Relaxed structures: BaPtF

In BaPtF, every Ba atom was replaced by Ca or Sr. Each began in the structure of BaPtF, and the atoms and the lattice relaxed within its symmetry.

BaPtF (R-3m), relaxed in PBEsol (VASP):
{"group": "R-3m", "cell": {"a": 4.344, "c": 24.727}, "sites": [["Ba", "6c", 0, 0, 0.0933], ["F", "6c", 0, 0, 0.201], ["Pt", "6c", 0, 0, 0.3346]]}

CaPtF (R-3m), unstable to distortion according to a learned potential, relaxed in PBEsol (VASP):
{"group": "R-3m", "cell": {"a": 4.212, "c": 21.633}, "sites": [["Ca", "6c", 0, 0, 0.0953], ["F", "6c", 0, 0, 0.1992], ["Pt", "6c", 0, 0, 0.336]]}

SrPtF (R-3m), relaxed in PBEsol (VASP):
{"group": "R-3m", "cell": {"a": 4.269, "c": 23.181}, "sites": [["F", "6c", 0, 0, 0.2005], ["Pt", "6c", 0, 0, 0.3353], ["Sr", "6c", 0, 0, 0.0945]]}

SrPtF (R-3m), held on the lattice of BaPtF, relaxed in r2SCAN (VASP):
{"group": "R-3m", "cell": {"a": 4.381, "c": 25.029}, "sites": [["F", "6c", 0, 0, 0.1997], ["Pt", "6c", 0, 0, 0.3352], ["Sr", "6c", 0, 0, 0.0945]]}

SrPtF (R-3m), held on the lattice of BaPtF, relaxed in PBEsol (VASP):
{"group": "R-3m", "cell": {"a": 4.343, "c": 24.729}, "sites": [["F", "6c", 0, 0, 0.1999], ["Pt", "6c", 0, 0, 0.335], ["Sr", "6c", 0, 0, 0.0945]]}
